Relaxed structures: VRh

In VRh, one V atom in 16 was replaced by Zr or Ag. All runs used one cell of 32 atoms, in which the atoms and the lattice relaxed.

VRh (P4/mmm), relaxed in vdW-DF3-opt2 (Quantum ESPRESSO):
{"group": "P4/mmm", "cell": {"a": 2.715, "c": 3.637}, "sites": [["Rh", "1d", 0.5, 0.5, 0.5], ["V", "1a", 0, 0, 0]]}

Zr substituting for V in VRh (P4/mmm), 1 in 16, relaxed in r2SCAN (our DFT code):
{"group": "I4/mmm", "cell": {"a": 7.748, "c": 14.563}, "sites": [["Rh", "16n", 0, 0.2483, 0.3709], ["Rh", "16n", 0, 0.2564, 0.1267], ["V", "2b", 0, 0, 0.5], ["V", "4c", 0, 0.5, 0], ["V", "4d", 0, 0.5, 0.25], ["V", "4e", 0, 0, 0.2463], ["V", "8f", 0.25, 0.25, 0.25], ["V", "8h", 0.2308, 0.2308, 0.5], ["Zr", "2a", 0, 0, 0]]}

Zr substituting for V in VRh (P4/mmm), 1 in 16, relaxed in PBEsol (our DFT code):
{"group": "I4/mmm", "cell": {"a": 7.695, "c": 14.521}, "sites": [["Rh", "16n", 0, 0.2483, 0.3716], ["Rh", "16n", 0, 0.2562, 0.1269], ["V", "2b", 0, 0, 0.5], ["V", "4c", 0, 0.5, 0], ["V", "4d", 0, 0.5, 0.25], ["V", "4e", 0, 0, 0.2464], ["V", "8f", 0.25, 0.25, 0.25], ["V", "8h", 0.2321, 0.2321, 0.5], ["Zr", "2a", 0, 0, 0]]}

Zr substituting for V in VRh (P4/mmm), 1 in 16, relaxed in vdW-DF3-opt2 (Quantum ESPRESSO):
{"group": "I4/mmm", "cell": {"a": 7.74, "c": 14.588}, "sites": [["Rh", "16n", 0, 0.2484, 0.3715], ["Rh", "16n", 0, 0.2561, 0.1267], ["V", "2b", 0, 0, 0.5], ["V", "4c", 0, 0.5, 0], ["V", "4d", 0, 0.5, 0.25], ["V", "4e", 0, 0, 0.2464], ["V", "8f", 0.25, 0.25, 0.25], ["V", "8h", 0.2317, 0.2317, 0.5], ["Zr", "2a", 0, 0, 0]]}

Zr substituting for V in VRh (P4/mmm), 1 in 16, relaxed in r2SCAN+SOC (our DFT code):
{"group": "I4/mmm", "cell": {"a": 7.747, "c": 14.569}, "sites": [["Rh", "16n", 0, 0.2483, 0.3709], ["Rh", "16n", 0, 0.2564, 0.1267], ["V", "2b", 0, 0, 0.5], ["V", "4c", 0, 0.5, 0], ["V", "4d", 0, 0.5, 0.25], ["V", "4e", 0, 0, 0.2463], ["V", "8f", 0.25, 0.25, 0.25], ["V", "8h", 0.2306, 0.2306, 0.5], ["Zr", "2a", 0, 0, 0]]}

Zr substituting for V in VRh (P4/mmm), 1 in 16, relaxed in HSE06 (our DFT code):
{"group": "I4/mmm", "cell": {"a": 7.696, "c": 14.534}, "sites": [["Rh", "16n", 0, 0.2485, 0.3699], ["Rh", "16n", 0, 0.2561, 0.1259], ["V", "2b", 0, 0, 0.5], ["V", "4c", 0, 0.5, 0], ["V", "4d", 0, 0.5, 0.25], ["V", "4e", 0, 0, 0.2464], ["V", "8f", 0.25, 0.25, 0.25], ["V", "8h", 0.2278, 0.2278, 0.5], ["Zr", "2a", 0, 0, 0]]}

Ag substituting for V in VRh (P4/mmm), 1 in 16, relaxed in r2SCAN (our DFT code):
{"group": "I4/mmm", "cell": {"a": 7.712, "c": 14.533}, "sites": [["Ag", "2a", 0, 0, 0], ["Rh", "16n", 0, 0.2485, 0.375], ["Rh", "16n", 0, 0.2537, 0.1283], ["V", "2b", 0, 0, 0.5], ["V", "4c", 0, 0.5, 0], ["V", "4d", 0, 0.5, 0.25], ["V", "4e", 0, 0, 0.2512], ["V", "8f", 0.25, 0.25, 0.25], ["V", "8h", 0.2454, 0.2454, 0.5]]}

Ag substituting for V in VRh (P4/mmm), 1 in 16, relaxed in PBEsol (our DFT code):
{"group": "I4/mmm", "cell": {"a": 7.658, "c": 14.499}, "sites": [["Ag", "2a", 0, 0, 0], ["Rh", "16n", 0, 0.2486, 0.3753], ["Rh", "16n", 0, 0.2535, 0.1283], ["V", "2b", 0, 0, 0.5], ["V", "4c", 0, 0.5, 0], ["V", "4d", 0, 0.5, 0.25], ["V", "4e", 0, 0, 0.2513], ["V", "8f", 0.25, 0.25, 0.25], ["V", "8h", 0.2457, 0.2457, 0.5]]}

Ag substituting for V in VRh (P4/mmm), 1 in 16, relaxed in vdW-DF3-opt2 (Quantum ESPRESSO):
{"group": "I4/mmm", "cell": {"a": 7.705, "c": 14.569}, "sites": [["Ag", "2a", 0, 0, 0], ["Rh", "16n", 0, 0.2486, 0.3752], ["Rh", "16n", 0, 0.2538, 0.1284], ["V", "2b", 0, 0, 0.5], ["V", "4c", 0, 0.5, 0], ["V", "4d", 0, 0.5, 0.25], ["V", "4e", 0, 0, 0.2512], ["V", "8f", 0.25, 0.25, 0.25], ["V", "8h", 0.2454, 0.2454, 0.5]]}

Ag substituting for V in VRh (P4/mmm), 1 in 16, relaxed in r2SCAN+SOC (our DFT code):
{"group": "I4/mmm", "cell": {"a": 7.712, "c": 14.534}, "sites": [["Ag", "2a", 0, 0, 0], ["Rh", "16n", 0, 0.2485, 0.375], ["Rh", "16n", 0, 0.2537, 0.1283], ["V", "2b", 0, 0, 0.5], ["V", "4c", 0, 0.5, 0], ["V", "4d", 0, 0.5, 0.25], ["V", "4e", 0, 0, 0.2512], ["V", "8f", 0.25, 0.25, 0.25], ["V", "8h", 0.2453, 0.2453, 0.5]]}

Ag substituting for V in VRh (P4/mmm), 1 in 16, relaxed in HSE06 (our DFT code):
{"group": "I4/mmm", "cell": {"a": 7.657, "c": 14.514}, "sites": [["Ag", "2a", 0, 0, 0], ["Rh", "16n", 0, 0.2486, 0.3751], ["Rh", "16n", 0, 0.2534, 0.1273], ["V", "2b", 0, 0, 0.5], ["V", "4c", 0, 0.5, 0], ["V", "4d", 0, 0.5, 0.25], ["V", "4e", 0, 0, 0.2519], ["V", "8f", 0.25, 0.25, 0.25], ["V", "8h", 0.2456, 0.2456, 0.5]]}
